Tetragonal BaNiAsF from first principles

BaNiAsF was built from BaMnPF (P4/nmm) by replacing Mn by Ni, then replacing P by As.

Method
The geometry is from r2SCAN (our DFT code, 500 eV cutoff) under symmetry constraints. Single-point runs followed with the hybrid HSE06 (our DFT code). Values from PBEsol (our DFT code) and the machine-learned potential PET-OMAD-S follow a separate relaxation.

Computing times, on virtual CPUs of a shared AMD EPYC server
Method | k-points | One run
r2SCAN (our DFT code) | 10×10×5 | 83 s on 1 CPU
r2SCAN (GPAW) | 10×10×5 | not given
PBEsol (our DFT code) | 10×10×5 | 53 s on 1 CPU
MGGAC (VASP) | 10×10×5 | not given
LAK (VASP) | 10×10×5 | not given
HSE06 (our DFT code) | 8×8×4 | 75 s on 6 CPUs
N12-SX (VASP) | 8×8×4 | not given
PET-OMAD-S | n/a | under 1 s on 1 CPU
PBEsol+DMFT (w2dynamics) | 8×8×4 | not given
One run is the wall time to compute the 8-atom cell from scratch, at fixed geometry with those k-points, plus any analysis of its bands, orbitals and charges, which differs between methods. N12-SX (VASP) takes its exact exchange from every second k-point along each axis. DMFT's k-points and times are for primitive cells, which can have fewer atoms, and one run covers its bands and all the iterations of its loop.

The properties listed below are for a state with no moment on Ni. HSE06 tends to make a metal's bands too wide and its moments too large, so a GGA is often nearer to measurement. The density of states is a broadened average over interpolated bands, and can be 20% or more from the value at the Fermi level itself.

Structure
{"space_group": "P4/nmm (No. 129, origin choice 1)", "abc_angstrom": [4.207, 4.207, 8.983], "angles": [90, 90, 90], "sites": [["F", "2b", 0, 0, 0.5], ["As", "2c", 0, 0.5, 0.1179], ["Ni", "2a", 0, 0, 0], ["Ba", "2c", 0.5, 0, 0.3247]]}

Properties
Property | r2SCAN | HSE06 | PBEsol | PET-OMAD-S
Formation energy (eV/atom) | −2.039 | n/a | −1.883 | n/a
Volume per atom (Å³) | 19.87 | n/a | 19.24 | 19.41
Density of states at E_F (states/eV per atom) | 0.42 | 0.31 | 0.47 | n/a

It has no band gap in r2SCAN. It has none in HSE06 or N12-SX either. Dynamical mean-field theory (PBEsol+DMFT in w2dynamics; U = 8.9 eV and J = 0.93 eV on Ni d; a static U of 2 eV on As p and 12 eV on F p) describes the paramagnet at 600 K. Such results depend on U and J, and some true Mott insulators stay metals. The paramagnet is a Fermi liquid. It has a mass enhancement of 1.2 and no large unscreened d moment.

Stability
At 0 K, PBEsol finds it unstable, with imaginary vibration at the zone centre (down to 46i cm⁻¹).